Relaxed structures: Ga2Al2N3P

In Ga2Al2N3P, every Ga atom was replaced by As or In. Each began in the structure of Ga2Al2N3P, and the atoms and the lattice relaxed within its symmetry.

Ga2Al2N3P (Pmm2), relaxed in r2SCAN:
{"group": "Pmm2", "cell": {"a": 3.319, "b": 6.688, "c": 4.616}, "sites": [["Al", "1c", 0.5, 0, 0.4821], ["Al", "1d", 0.5, 0.5, 0.5807], ["Ga", "2g", 0, 0.2189, 0.9781], ["N", "1a", 0, 0, 0.2577], ["N", "2h", 0.5, 0.2297, 0.7367], ["P", "1b", 0, 0.5, 0.2498]]}

Ga2Al2N3P (Pmm2), relaxed in PBEsol:
{"group": "Pmm2", "cell": {"a": 3.312, "b": 6.705, "c": 4.606}, "sites": [["Al", "1c", 0.5, 0, 0.4812], ["Al", "1d", 0.5, 0.5, 0.5848], ["Ga", "2g", 0, 0.2183, 0.9775], ["N", "1a", 0, 0, 0.2571], ["N", "2h", 0.5, 0.2291, 0.7366], ["P", "1b", 0, 0.5, 0.2487]]}

As2Al2N3P (Pmm2), unstable to distortion according to a learned potential, relaxed in PBEsol:
{"group": "Pmm2", "cell": {"a": 3.496, "b": 6.56, "c": 4.915}, "sites": [["Al", "1c", 0.5, 0, 0.5069], ["Al", "1d", 0.5, 0.5, 0.545], ["As", "2g", 0, 0.2052, 0.9535], ["N", "1a", 0, 0, 0.3479], ["N", "2h", 0.5, 0.2501, 0.7318], ["P", "1b", 0, 0.5, 0.2295]]}

In2Al2N3P (Pmm2), relaxed in r2SCAN:
{"group": "Pmm2", "cell": {"a": 3.512, "b": 6.903, "c": 4.915}, "sites": [["Al", "1c", 0.5, 0, 0.487], ["Al", "1d", 0.5, 0.5, 0.5674], ["In", "2g", 0, 0.2221, 0.9764], ["N", "1a", 0, 0, 0.2923], ["N", "2h", 0.5, 0.2347, 0.7121], ["P", "1b", 0, 0.5, 0.2765]]}

In2Al2N3P (Pmm2), relaxed in PBEsol:
{"group": "Pmm2", "cell": {"a": 3.507, "b": 6.913, "c": 4.889}, "sites": [["Al", "1c", 0.5, 0, 0.4859], ["Al", "1d", 0.5, 0.5, 0.5705], ["In", "2g", 0, 0.2218, 0.9761], ["N", "1a", 0, 0, 0.2918], ["N", "2h", 0.5, 0.2342, 0.7119], ["P", "1b", 0, 0.5, 0.2756]]}

In2Al2N3P (Pmm2), held on the lattice of Ga2Al2N3P, relaxed in r2SCAN:
{"group": "Pmm2", "cell": {"a": 3.318, "b": 6.688, "c": 4.616}, "sites": [["Al", "1c", 0.5, 0, 0.4847], ["Al", "1d", 0.5, 0.5, 0.5798], ["In", "2g", 0, 0.2205, 0.9772], ["N", "1a", 0, 0, 0.2966], ["N", "2h", 0.5, 0.2334, 0.7053], ["P", "1b", 0, 0.5, 0.2738]]}

In2Al2N3P (Pmm2), held on the lattice of Ga2Al2N3P, relaxed in PBEsol:
{"group": "Pmm2", "cell": {"a": 3.312, "b": 6.705, "c": 4.606}, "sites": [["Al", "1c", 0.5, 0, 0.4838], ["Al", "1d", 0.5, 0.5, 0.584], ["In", "2g", 0, 0.2203, 0.9773], ["N", "1a", 0, 0, 0.2954], ["N", "2h", 0.5, 0.233, 0.7045], ["P", "1b", 0, 0.5, 0.2732]]}
